Relaxed structures: WMn2Ga

One point defect at a time was put into WMn2Ga: Mn vacancy; Ga vacancy; Mn-on-Ga antisite. The perfect cell has 32 atoms. Its lattice was held, and the atoms relaxed.

WMn2Ga (Fm-3m), spin-polarized, relaxed in PBEsol (GPAW):
{"group": "Fm-3m", "cell": {"a": 5.853}, "sites": [["Ga", "4b", 0, 0, 0.5], ["Mn", "8c", 0.25, 0.25, 0.25], ["W", "4a", 0, 0, 0]]}

WMn2Ga (Fm-3m), spin-polarized, relaxed in rVV10 (our DFT code):
{"group": "Fm-3m", "cell": {"a": 5.933}, "sites": [["Ga", "4b", 0, 0, 0.5], ["Mn", "8c", 0.25, 0.25, 0.25], ["W", "4a", 0, 0, 0]]}

A neutral Mn vacancy in WMn2Ga (Fm-3m), 32-atom cell, spin-polarized, relaxed in PBEsol (GPAW):
{"group": "F-43m", "cell": {"a": 11.705}, "sites": [["Ga", "16e", 0.1181, 0.1181, 0.8819], ["Ga", "16e", 0.1255, 0.1255, 0.3745], ["Mn", "4b", 0, 0, 0.5], ["Mn", "4c", 0.25, 0.25, 0.25], ["Mn", "4d", 0.25, 0.25, 0.75], ["Mn", "24f", 0, 0, 0.2527], ["Mn", "24g", 0.0012, 0.25, 0.75], ["W", "16e", 0.1241, 0.1241, 0.1241], ["W", "16e", 0.1264, 0.1264, 0.6264]]}

A neutral Mn vacancy in WMn2Ga (Fm-3m), 32-atom cell, spin-polarized, relaxed in rVV10 (our DFT code):
{"group": "F-43m", "cell": {"a": 11.866}, "sites": [["Ga", "16e", 0.1183, 0.1183, 0.8817], ["Ga", "16e", 0.1254, 0.1254, 0.3746], ["Mn", "4b", 0, 0, 0.5], ["Mn", "4c", 0.25, 0.25, 0.25], ["Mn", "4d", 0.25, 0.25, 0.75], ["Mn", "24f", 0, 0, 0.2525], ["Mn", "24g", 0.0011, 0.25, 0.75], ["W", "16e", 0.1241, 0.1241, 0.1241], ["W", "16e", 0.1264, 0.1264, 0.6264]]}

A neutral Mn vacancy in WMn2Ga (Fm-3m), 32-atom cell, spin-polarized, relaxed in r2SCAN (our DFT code) (doubtful):
{"group": "F-43m", "cell": {"a": 12.198}, "sites": [["Ga", "16e", 0.1193, 0.1193, 0.8807], ["Ga", "16e", 0.1246, 0.1246, 0.3754], ["Mn", "4b", 0, 0, 0.5], ["Mn", "4c", 0.25, 0.25, 0.25], ["Mn", "4d", 0.25, 0.25, 0.75], ["Mn", "24f", 0, 0, 0.2501], ["Mn", "24g", 0.0014, 0.25, 0.75], ["W", "16e", 0.1245, 0.1245, 0.1245], ["W", "16e", 0.1248, 0.1248, 0.6248]]}

A neutral Ga vacancy in WMn2Ga (Fm-3m), 32-atom cell, spin-polarized, relaxed in PBEsol (GPAW):
{"group": "Fm-3m", "cell": {"a": 11.705}, "sites": [["Ga", "4a", 0, 0, 0], ["Ga", "24d", 0, 0.25, 0.25], ["Mn", "32f", 0.12, 0.12, 0.38], ["Mn", "32f", 0.1264, 0.1264, 0.1264], ["W", "8c", 0.25, 0.25, 0.25], ["W", "24e", 0, 0, 0.248]]}

A neutral Ga vacancy in WMn2Ga (Fm-3m), 32-atom cell, spin-polarized, relaxed in rVV10 (our DFT code):
{"group": "Fm-3m", "cell": {"a": 11.866}, "sites": [["Ga", "4a", 0, 0, 0], ["Ga", "24d", 0, 0.25, 0.25], ["Mn", "32f", 0.1201, 0.1201, 0.3799], ["Mn", "32f", 0.1265, 0.1265, 0.1265], ["W", "8c", 0.25, 0.25, 0.25], ["W", "24e", 0, 0, 0.2477]]}

A neutral Ga vacancy in WMn2Ga (Fm-3m), 32-atom cell, spin-polarized, relaxed in r2SCAN (our DFT code) (doubtful):
{"group": "Fm-3m", "cell": {"a": 12.198}, "sites": [["Ga", "4a", 0, 0, 0], ["Ga", "24d", 0, 0.25, 0.25], ["Mn", "32f", 0.1174, 0.1174, 0.3826], ["Mn", "32f", 0.1273, 0.1273, 0.1273], ["W", "8c", 0.25, 0.25, 0.25], ["W", "24e", 0, 0, 0.2434]]}

A neutral Mn-on-Ga antisite in WMn2Ga (Fm-3m), 32-atom cell, spin-polarized, relaxed in PBEsol (GPAW):
{"group": "Fm-3m", "cell": {"a": 11.705}, "sites": [["Ga", "4a", 0, 0, 0], ["Ga", "24d", 0, 0.25, 0.25], ["Mn", "4b", 0, 0, 0.5], ["Mn", "32f", 0.1222, 0.1222, 0.3778], ["Mn", "32f", 0.1262, 0.1262, 0.1262], ["W", "8c", 0.25, 0.25, 0.25], ["W", "24e", 0, 0, 0.2487]]}

A neutral Mn-on-Ga antisite in WMn2Ga (Fm-3m), 32-atom cell, spin-polarized, relaxed in rVV10 (our DFT code):
{"group": "Fm-3m", "cell": {"a": 11.866}, "sites": [["Ga", "4a", 0, 0, 0], ["Ga", "24d", 0, 0.25, 0.25], ["Mn", "4b", 0, 0, 0.5], ["Mn", "32f", 0.1221, 0.1221, 0.3779], ["Mn", "32f", 0.1262, 0.1262, 0.1262], ["W", "8c", 0.25, 0.25, 0.25], ["W", "24e", 0, 0, 0.2483]]}

A neutral Mn-on-Ga antisite in WMn2Ga (Fm-3m), 32-atom cell, spin-polarized, relaxed in r2SCAN (our DFT code) (doubtful):
{"group": "Fm-3m", "cell": {"a": 12.198}, "sites": [["Ga", "4a", 0, 0, 0], ["Ga", "24d", 0, 0.25, 0.25], ["Mn", "4b", 0, 0, 0.5], ["Mn", "32f", 0.1253, 0.1253, 0.1253], ["Mn", "32f", 0.126, 0.126, 0.374], ["W", "8c", 0.25, 0.25, 0.25], ["W", "24e", 0, 0, 0.2503]]}
